Computed properties of LaZn2AlGe (Imm2)

This crystal was modelled from LaZn2GaGe (Imm2) by replacing Ga by Al.

How was it computed?
We optimised the atoms and lattice with plane-wave r2SCAN in our DFT code, keeping the symmetry. For comparison we relaxed it with PBEsol (our DFT code).

Computing times, on virtual CPUs of a shared AMD EPYC server
Method | k-points | One run
r2SCAN (our DFT code) | 9×9×9 | 74 s on 1 CPU
PBEsol (our DFT code) | 9×9×9 | 42 s on 1 CPU
v2-sregTM (VASP) | 9×9×9 | not given
rSCAN (GPAW) | 9×9×9 | not given
HSE06 (our DFT code) | 7×7×7 | 59 s on 4 CPUs
HSE12s+SOC (our DFT code) | 7×7×7 | 2.9 min on 12 CPUs
One run is the wall time to compute the 5-atom cell from scratch, at fixed geometry with those k-points, plus any analysis of its bands, orbitals and charges, which differs between methods.

The plasma energy is the unscreened one, from the bands' slopes on the Fermi surface, which was sampled on a fine grid of its own, and not on the k-mesh. It is not the plasmon's energy, which is shifted by transitions between bands. Among metals that have been measured, Drude fits to optical data mostly come within 10% of such values for simple and noble metals. They are up to about 40% lower for transition metals and their compounds, and lower still for strongly correlated ones. The mean over directions is a root mean square. The resistivity is only the part that phonons cause in a perfect, ordered crystal, by the Boltzmann equation with harmonic phonons and no thermal expansion. In tests, half of 74 compounds measured 1.1 to 2 times r2SCAN's value, or 1.2 to 2.1 times PBEsol's, in part from their defects. A quarter measured more, carbides often several times as much, and a few about a third less than was computed. The mean over directions is the inverse of the mean conductivity, and is near a polycrystal's value.

What does the calculation predict?
Property | Method and value
Formation energy (eV/atom) | r2SCAN gives −0.524, PBEsol gives −0.493
Volume per atom (Å³) | r2SCAN gives 19.57, PBEsol gives 19.05
Resistivity from phonons at 300 K (mean over directions), in μΩ cm | r2SCAN gives 45.0, PBEsol gives 36.0
Drude plasma energy (mean over directions), in eV | r2SCAN gives 2.86, PBEsol gives 3.06

It has no band gap in r2SCAN. It has none in HSE06 or HSE12s+SOC either.

What is known of its stability?
At 0 K, r2SCAN finds no imaginary vibration in a supercell of 135 atoms.

Where are the atoms?
The crystal is orthorhombic (Imm2). Its primitive cell in POSCAR format:
LaZn2AlGe
1.0
-4.276 0 0
0 4.2591 0
2.138 -2.1295 -5.3741
Zn Al Ge La
2 1 1 1
Direct
0.6266 0.6266 0.2532
0.749 0.249 0.4979
0.2515 0.7515 0.5031
0.3959 0.3959 0.7918
0.0008 0.0008 0.0016